Relaxed structures: RhNiAs

The amount of Zn in RhNiAs was varied, by putting it in place of one As atom in cells of 24 and 12 atoms. In each cell the atoms and the lattice relaxed.

RhNiAs (P4/nmm), relaxed in r2SCAN (GPAW):
{"group": "P4/nmm", "origin": 2, "cell": {"a": 3.603, "c": 6.112}, "sites": [["As", "2c", 0.25, 0.25, 0.7499], ["Ni", "2a", 0.25, 0.75, 0], ["Rh", "2c", 0.25, 0.25, 0.3621]]}

Zn substituting for As in RhNiAs (P4/nmm), 12.5% Zn, relaxed in PBEsol (VASP):
{"group": "I4mm", "cell": {"a": 7.078, "c": 12.32}, "sites": [["As", "2a", 0, 0, 0.6281], ["As", "4b", 0, 0.5, 0.1247], ["As", "8c", 0.2494, 0.2494, 0.3732], ["Ni", "8d", 0, 0.2496, 0.5007], ["Ni", "8d", 0, 0.2523, 0.9974], ["Rh", "2a", 0, 0, 0.3292], ["Rh", "2a", 0, 0, 0.8223], ["Rh", "4b", 0, 0.5, 0.3174], ["Rh", "8c", 0.2463, 0.2463, 0.6803], ["Zn", "2a", 0, 0, 0.13]]}

Zn substituting for As in RhNiAs (P4/nmm), 25% Zn, relaxed in PBEsol (VASP):
12
Lattice="-3.5301 3.5301 0 -3.5301 -3.5301 0 0 -3.5301 6.1766" pbc="T T T"
As -1.765 0 1.538
Zn -5.295 0 1.622
Rh -3.53 -1.765 2.218
Rh -3.53 1.765 2.218
Rh -5.295 -3.53 3.932
Rh -1.765 -3.53 4.073
As -3.53 -5.295 4.596
As -3.53 -1.765 4.596
Ni -3.53 -3.53 6.155
Ni -5.295 -1.765 6.155
Ni -1.765 -1.766 6.155
Ni -3.531 0 6.155

Zn substituting for As in RhNiAs (P4/nmm), 25% Zn, relaxed in r2SCAN (GPAW):
12
Lattice="-3.5705 3.5705 0 -3.5705 -3.5705 0 0 -3.5705 6.1795" pbc="T T T"
As -1.785 0 1.528
Zn -5.356 0 1.619
Rh -3.571 -1.785 2.217
Rh -3.571 1.785 2.217
Rh -5.356 -3.571 3.931
Rh -1.785 -3.571 4.076
As -3.571 -5.356 4.607
As -3.571 -1.785 4.607
Ni -3.571 -3.571 6.159
Ni -5.356 -1.785 6.159
Ni -1.785 -1.785 6.159
Ni -3.57 0 6.159
